Relaxed structures: MnCoPtNi

Biaxial strain was applied to MnCoPtNi in the (100) plane. Positive strain is tensile. Indices refer to the conventional cell of the ordered crystal (Pmm2). The atoms and the rest of the lattice relaxed, so that the only stress is the imposed one.

MnCoPtNi (Pmm2), -0.5% biaxial strain in the (100) plane, spin-polarized, relaxed in PBEsol (VASP):
{"group": "Pmm2", "cell": {"a": 2.65, "b": 3.562, "c": 5.16}, "sites": [["Co", "1a", 0, 0, 0.483], ["Mn", "1a", 0, 0, 0.0151], ["Ni", "1d", 0.5, 0.5, 0.2568], ["Pt", "1d", 0.5, 0.5, 0.7452]]}

MnCoPtNi (Pmm2), +0.5% biaxial strain in the (100) plane, spin-polarized, relaxed in PBEsol (VASP):
{"group": "Pmm2", "cell": {"a": 2.634, "b": 3.597, "c": 5.212}, "sites": [["Co", "1a", 0, 0, 0.4827], ["Mn", "1a", 0, 0, 0.0149], ["Ni", "1d", 0.5, 0.5, 0.2576], ["Pt", "1d", 0.5, 0.5, 0.7448]]}

MnCoPtNi (Pmm2), +1% biaxial strain in the (100) plane, spin-polarized, relaxed in PBEsol (VASP):
{"group": "Pmm2", "cell": {"a": 2.627, "b": 3.615, "c": 5.238}, "sites": [["Co", "1a", 0, 0, 0.4826], ["Mn", "1a", 0, 0, 0.0147], ["Ni", "1d", 0.5, 0.5, 0.258], ["Pt", "1d", 0.5, 0.5, 0.7447]]}

MnCoPtNi (Pmm2), +1% biaxial strain in the (100) plane, other dimensions held, spin-polarized, relaxed in PBEsol (VASP):
{"group": "Pmm2", "cell": {"a": 2.642, "b": 3.615, "c": 5.238}, "sites": [["Co", "1a", 0, 0, 0.4829], ["Mn", "1a", 0, 0, 0.0146], ["Ni", "1d", 0.5, 0.5, 0.258], ["Pt", "1d", 0.5, 0.5, 0.7446]]}
